Relaxed structures: YNi2Ge

The outermost plane of Ni on both faces of a (10-10) film of YNi2Ge was replaced by Co, Pt or Au. The film has 24 atoms in its cell. They relaxed, at the in-plane lattice that an earlier step gave it.

A (10-10) film of YNi2Ge, about 10 Å thick (on the ordered crystal's own axes), relaxed in PBEsol:
24
Lattice="4.0458 0 0 0 8.9139 0 0 0 22.3436" pbc="T T F"
Ni 0 5.363 6.715
Ni 0 8.008 6.715
Y 0 2.228 6.783
Ge 2.023 4.539 7.584
Ge 2.023 8.832 7.584
Ni 0 0.585 8.798
Ni 0 3.872 8.798
Y 0 6.685 8.973
Y 2.023 2.228 10.015
Ni 2.023 4.935 9.986
Ni 2.023 8.436 9.986
Ge 0 0 11.172
Ge 0 4.457 11.172
Y 2.023 6.685 12.328
Ni 2.023 0.478 12.357
Ni 2.023 3.979 12.357
Y 0 2.228 13.371
Ni 0 5.042 13.545
Ni 0 8.329 13.545
Ge 2.023 0.082 14.76
Ge 2.023 4.375 14.76
Ni 0 0.906 15.628
Ni 0 3.551 15.628
Y 0 6.685 15.56

A (10-10) film of YNi2Ge, about 10 Å thick (on the ordered crystal's own axes), relaxed in r2SCAN:
24
Lattice="4.0458 0 0 0 8.9139 0 0 0 22.3436" pbc="T T F"
Y 0 2.228 6.728
Ni 0 5.346 6.673
Ni 0 8.025 6.673
Ge 2.023 4.522 7.559
Ge 2.023 8.849 7.559
Ni 0 0.592 8.781
Ni 0 3.865 8.781
Y 0 6.685 8.937
Y 2.023 2.228 10.009
Ni 2.023 4.937 9.976
Ni 2.023 8.433 9.976
Ge 0 0 11.172
Ge 0 4.457 11.172
Y 2.023 6.685 12.335
Ni 2.023 0.48 12.367
Ni 2.023 3.976 12.367
Y 0 2.228 13.407
Ni 0 5.049 13.562
Ni 0 8.322 13.562
Ge 2.023 0.065 14.784
Ge 2.023 4.392 14.784
Y 0 6.685 15.616
Ni 0 0.889 15.671
Ni 0 3.568 15.671

A (10-10) film of YNi2Ge, about 10 Å thick (on the ordered crystal's own axes), with Co for the outermost Ni, spin-polarized, relaxed in PBEsol:
24
Lattice="4.0458 0 0 0 8.9139 0 0 0 21.9155" pbc="T T F"
Co 0 5.497 6.53
Co 0 7.874 6.53
Y 0 2.228 6.575
Ge 2.023 4.599 7.344
Ge 2.023 8.772 7.344
Ni 0 0.566 8.554
Ni 0 3.891 8.554
Y 0 6.685 8.822
Y 2.023 2.228 9.776
Ni 2.023 4.916 9.777
Ni 2.023 8.455 9.777
Ge 0 0 10.958
Ge 0 4.457 10.958
Ni 2.023 0.459 12.139
Ni 2.023 3.998 12.139
Y 2.023 6.685 12.139
Y 0 2.228 13.094
Ni 0 5.023 13.361
Ni 0 8.348 13.361
Ge 2.023 0.142 14.572
Ge 2.023 4.315 14.572
Y 0 6.685 15.34
Co 0 1.04 15.385
Co 0 3.417 15.385

A (10-10) film of YNi2Ge, about 10 Å thick (on the ordered crystal's own axes), with Co for the outermost Ni, spin-polarized, relaxed in r2SCAN (doubtful):
24
Lattice="4.0458 0 0 0 8.9139 0 0 0 21.9155" pbc="T T F"
Co 0 5.503 6.444
Co 0 7.868 6.444
Y 0 2.228 6.536
Ge 2.023 4.463 7.292
Ge 2.023 8.908 7.292
Ni 0 0.528 8.537
Ni 0 3.929 8.537
Y 0 6.685 8.835
Y 2.023 2.228 9.752
Ni 2.023 4.933 9.763
Ni 2.023 8.438 9.763
Ge 0 0 10.958
Ge 0 4.457 10.958
Ni 2.023 0.476 12.152
Ni 2.023 3.981 12.152
Y 2.023 6.685 12.163
Y 0 2.228 13.08
Ni 0 4.985 13.378
Ni 0 8.386 13.378
Ge 2.023 0.006 14.623
Ge 2.023 4.451 14.623
Y 0 6.685 15.38
Co 0 1.046 15.471
Co 0 3.411 15.471

A (10-10) film of YNi2Ge, about 10 Å thick (on the ordered crystal's own axes), with Pt for the outermost Ni, relaxed in PBEsol:
24
Lattice="4.0458 0 0 0 8.9139 0 0 0 21.9155" pbc="T T F"
Pt 0 5.321 6.325
Pt 0 8.05 6.325
Y 0 2.228 6.448
Ge 2.023 0.057 7.407
Ge 2.023 4.399 7.407
Ni 0 0.689 8.625
Ni 0 3.768 8.625
Y 0 6.685 8.73
Y 2.023 2.228 9.831
Ni 2.023 4.939 9.758
Ni 2.023 8.432 9.758
Ge 0 0 10.958
Ge 0 4.457 10.958
Y 2.023 6.685 12.085
Ni 2.023 0.482 12.158
Ni 2.023 3.975 12.158
Y 0 2.228 13.186
Ni 0 5.146 13.29
Ni 0 8.225 13.29
Ge 2.023 4.514 14.508
Ge 2.023 8.856 14.508
Y 0 6.685 15.467
Pt 0 0.864 15.59
Pt 0 3.593 15.59

A (10-10) film of YNi2Ge, about 10 Å thick (on the ordered crystal's own axes), with Pt for the outermost Ni, relaxed in r2SCAN:
24
Lattice="4.0458 0 0 0 8.9139 0 0 0 21.9155" pbc="T T F"
Pt 0 5.302 6.276
Pt 0 8.069 6.276
Y 0 2.228 6.397
Ge 2.023 0.063 7.384
Ge 2.023 4.394 7.384
Ni 0 0.686 8.614
Ni 0 3.771 8.614
Y 0 6.685 8.693
Ni 2.023 4.944 9.746
Ni 2.023 8.427 9.746
Y 2.023 2.228 9.821
Ge 0 0 10.958
Ge 0 4.457 10.958
Y 2.023 6.685 12.095
Ni 2.023 0.487 12.17
Ni 2.023 3.97 12.17
Y 0 2.228 13.222
Ni 0 5.143 13.301
Ni 0 8.228 13.301
Ge 2.023 4.52 14.532
Ge 2.023 8.85 14.532
Y 0 6.685 15.518
Pt 0 0.845 15.639
Pt 0 3.612 15.639

A (10-10) film of YNi2Ge, about 10 Å thick (on the ordered crystal's own axes), with Au for the outermost Ni, relaxed in PBEsol:
24
Lattice="4.0458 0 0 0 8.9139 0 0 0 21.9155" pbc="T T F"
Au 0 5.338 6.151
Au 0 8.033 6.151
Y 0 2.228 6.432
Ge 2.023 0.26 7.422
Ge 2.023 4.197 7.422
Ni 0 0.645 8.657
Ni 0 3.812 8.657
Y 0 6.685 8.705
Ni 2.023 4.978 9.736
Ni 2.023 8.393 9.736
Y 2.023 2.228 9.86
Ge 0 0 10.958
Ge 0 4.457 10.958
Y 2.023 6.685 12.055
Ni 2.023 0.521 12.18
Ni 2.023 3.936 12.18
Y 0 2.228 13.21
Ni 0 5.102 13.258
Ni 0 8.269 13.258
Ge 2.023 4.717 14.493
Ge 2.023 8.654 14.493
Y 0 6.685 15.483
Au 0 0.881 15.765
Au 0 3.576 15.765

A (10-10) film of YNi2Ge, about 10 Å thick (on the ordered crystal's own axes), with Au for the outermost Ni, relaxed in r2SCAN:
24
Lattice="4.0458 0 0 0 8.9139 0 0 0 21.9155" pbc="T T F"
Au 0 5.333 6.058
Au 0 8.038 6.058
Y 0 2.228 6.396
Ge 2.023 0.263 7.41
Ge 2.023 4.194 7.41
Ni 0 0.629 8.649
Ni 0 3.828 8.649
Y 0 6.685 8.643
Ni 2.023 4.991 9.722
Ni 2.023 8.38 9.722
Y 2.023 2.228 9.852
Ge 0 0 10.958
Ge 0 4.457 10.958
Y 2.023 6.685 12.063
Ni 2.023 0.534 12.193
Ni 2.023 3.923 12.193
Y 0 2.228 13.273
Ni 0 5.086 13.267
Ni 0 8.285 13.267
Ge 2.023 4.72 14.505
Ge 2.023 8.651 14.505
Y 0 6.685 15.519
Au 0 0.876 15.857
Au 0 3.581 15.857
